Computed properties of In5GaAl4P4As6 (Pm)

This crystal was modelled from Ga3Al2P2As3 (R3m; itself made from GaAs by substitution) by replacing 83.3% of the Ga by In in an ordered pattern.

VASP relaxed the cell in PBEsol, with PBE PAW potentials (Al, P, Ga_d, As, In_d), a 450 eV cutoff, Gaussian smearing of 0.02 eV. That geometry also served for the hybrid PBE0 (VASP). A copy was also relaxed with the machine-learned potential PET-OMAD-S.

Computing times, on virtual CPUs of a shared server
Method | k-points | One run
PBEsol (VASP) | 5×3×1 | not given
r2SCAN (GPAW) | 5×3×1 | 6.8 min on 8 CPUs
PBE0 (VASP) | 3×2×1 | not given
PET-OMAD-S | n/a | under 1 s on 1 CPU
One run is the wall time to compute the 20-atom cell from scratch, at fixed geometry with those k-points, plus any analysis of its bands, orbitals and charges, which differs between methods.

The formation energy's elemental references include orthorhombic P.

The crystal is monoclinic (Pm). Its primitive cell in fractional coordinates:
a, b, c = 4.105, 7.089, 16.882 Å; α, β, γ = 82.01°, 90°, 90°
Al 0.5 0.4994 0.006
Al 0 0.9983 0.0025
Al 0.5 0.7008 0.4025
Al 0 0.1981 0.4
P 0.5 0.3539 0.437
P 0 0.8515 0.4456
P 0.5 0.7483 0.2616
P 0 0.2445 0.2591
In 0 0.4038 0.7998
In 0.5 0.8989 0.7958
In 0.5 0.3028 0.589
In 0 0.5977 0.2093
In 0.5 0.0975 0.2056
Ga 0 0.8035 0.588
As 0.5 0.5485 0.8604
As 0 0.0472 0.8557
As 0 0.4671 0.6435
As 0.5 0.9381 0.639
As 0 0.6507 0.0515
As 0.5 0.1495 0.0483

At 0 K, PET-OMAD-S finds no imaginary vibration in a supercell of 40 atoms.

Method | Band gap (eV) | Formation energy (eV/atom) | Volume per atom (Å³) | Bulk modulus (GPa)
PBEsol | 0.56 | −0.300 | 24.33 | n/a
PBE0 | 2.14 | n/a | n/a | n/a
PET-OMAD-S | n/a | −0.304 | 24.35 | 64

In PBEsol the gap is direct in this ordered cell; the valence edge is mainly As p. The tight-binding model GFN1-xTB has no result, as it failed a test of convergence.